Relaxed structures: B3N2P

In B3N2P, one N atom in 8 (site 2 of 2) was replaced by C or S. All runs used one cell of 24 atoms, in which the atoms and the lattice relaxed.

C substituting for N (site 2 of 2) in B3N2P (P3m1), 1 in 8, relaxed in r2SCAN (VASP):
{"group": "P3m1", "cell": {"a": 5.531, "c": 6.997}, "sites": [["B", "1a", 0, 0, 0.3715], ["B", "1b", "1/3", "2/3", 0.9653], ["B", "1c", "2/3", "1/3", 0.6682], ["B", "3d", 0.1637, 0.3275, 0.6685], ["B", "3d", 0.3343, 0.1672, 0.9631], ["B", "3d", 0.5004, 0.0008, 0.3786], ["C", "1a", 0, 0, 0.5966], ["N", "1c", "2/3", "1/3", 0.8917], ["N", "3d", 0.1679, 0.3358, 0.8964], ["N", "3d", 0.5003, 0.0006, 0.598], ["P", "1b", "1/3", "2/3", 0.2518], ["P", "3d", 0.3351, 0.1675, 0.2471]]}

C substituting for N (site 2 of 2) in B3N2P (P3m1), 1 in 8, relaxed in PBEsol (VASP):
{"group": "P3m1", "cell": {"a": 5.504, "c": 7.0}, "sites": [["B", "1a", 0, 0, 0.3728], ["B", "1b", "1/3", "2/3", 0.9645], ["B", "1c", "2/3", "1/3", 0.6681], ["B", "3d", 0.1643, 0.3287, 0.6684], ["B", "3d", 0.3343, 0.1671, 0.9618], ["B", "3d", 0.5005, 0.0009, 0.3804], ["C", "1a", 0, 0, 0.5971], ["N", "1c", "2/3", "1/3", 0.8916], ["N", "3d", 0.1679, 0.3358, 0.8963], ["N", "3d", 0.5001, 0.0001, 0.599], ["P", "1b", "1/3", "2/3", 0.2509], ["P", "3d", 0.3354, 0.1677, 0.2458]]}

S substituting for N (site 2 of 2) in B3N2P (P3m1), 1 in 8, relaxed in r2SCAN (VASP):
{"group": "P3m1", "cell": {"a": 5.686, "c": 7.03}, "sites": [["B", "1a", 0, 0, 0.3251], ["B", "1b", "1/3", "2/3", 0.9762], ["B", "1c", "2/3", "1/3", 0.6732], ["B", "3d", 0.0014, 0.5007, 0.3723], ["B", "3d", 0.1858, 0.3716, 0.679], ["B", "3d", 0.3407, 0.1703, 0.9671], ["N", "1c", "2/3", "1/3", 0.8903], ["N", "3d", 0.0077, 0.5038, 0.6006], ["N", "3d", 0.1703, 0.3406, 0.8988], ["P", "1b", "1/3", "2/3", 0.2561], ["P", "3d", 0.3459, 0.173, 0.2465], ["S", "1a", 0, 0, 0.5862]]}

S substituting for N (site 2 of 2) in B3N2P (P3m1), 1 in 8, relaxed in PBEsol (VASP):
{"group": "P3m1", "cell": {"a": 5.656, "c": 7.027}, "sites": [["B", "1a", 0, 0, 0.3254], ["B", "1b", "1/3", "2/3", 0.975], ["B", "1c", "2/3", "1/3", 0.6722], ["B", "3d", 0.0013, 0.5007, 0.3749], ["B", "3d", 0.1859, 0.3718, 0.679], ["B", "3d", 0.3403, 0.1702, 0.9656], ["N", "1c", "2/3", "1/3", 0.8902], ["N", "3d", 0.0067, 0.5034, 0.6012], ["N", "3d", 0.1699, 0.3397, 0.8991], ["P", "1b", "1/3", "2/3", 0.2555], ["P", "3d", 0.3473, 0.1736, 0.2456], ["S", "1a", 0, 0, 0.5857]]}
